Relaxed structures: ScAl2

In ScAl2, one Sc atom in 8 was replaced by Y or Hf. All runs used one cell of 24 atoms, in which the atoms and the lattice relaxed.

Y substituting for Sc in ScAl2 (Fd-3m), 1 in 8, relaxed in r2SCAN (VASP):
{"group": "P-43m", "cell": {"a": 7.595}, "sites": [["Al", "4e", 0.3754, 0.3754, 0.6246], ["Al", "12i", 0.1262, 0.1262, 0.6228], ["Sc", "3c", 0, 0.5, 0.5], ["Sc", "4e", 0.2525, 0.2525, 0.2525], ["Y", "1a", 0, 0, 0]]}

Y substituting for Sc in ScAl2 (Fd-3m), 1 in 8, relaxed in PBEsol (VASP):
{"group": "P-43m", "cell": {"a": 7.567}, "sites": [["Al", "4e", 0.3753, 0.3753, 0.6247], ["Al", "12i", 0.1261, 0.1261, 0.6229], ["Sc", "3c", 0, 0.5, 0.5], ["Sc", "4e", 0.2525, 0.2525, 0.2525], ["Y", "1a", 0, 0, 0]]}

Hf substituting for Sc in ScAl2 (Fd-3m), 1 in 8, relaxed in r2SCAN (VASP):
{"group": "P-43m", "cell": {"a": 7.536}, "sites": [["Al", "4e", 0.3746, 0.3746, 0.6254], ["Al", "12i", 0.124, 0.124, 0.627], ["Hf", "1a", 0, 0, 0], ["Sc", "3c", 0, 0.5, 0.5], ["Sc", "4e", 0.249, 0.249, 0.249]]}

Hf substituting for Sc in ScAl2 (Fd-3m), 1 in 8, relaxed in PBEsol (VASP):
{"group": "P-43m", "cell": {"a": 7.512}, "sites": [["Al", "4e", 0.3746, 0.3746, 0.6254], ["Al", "12i", 0.124, 0.124, 0.6268], ["Hf", "1a", 0, 0, 0], ["Sc", "3c", 0, 0.5, 0.5], ["Sc", "4e", 0.2489, 0.2489, 0.2489]]}
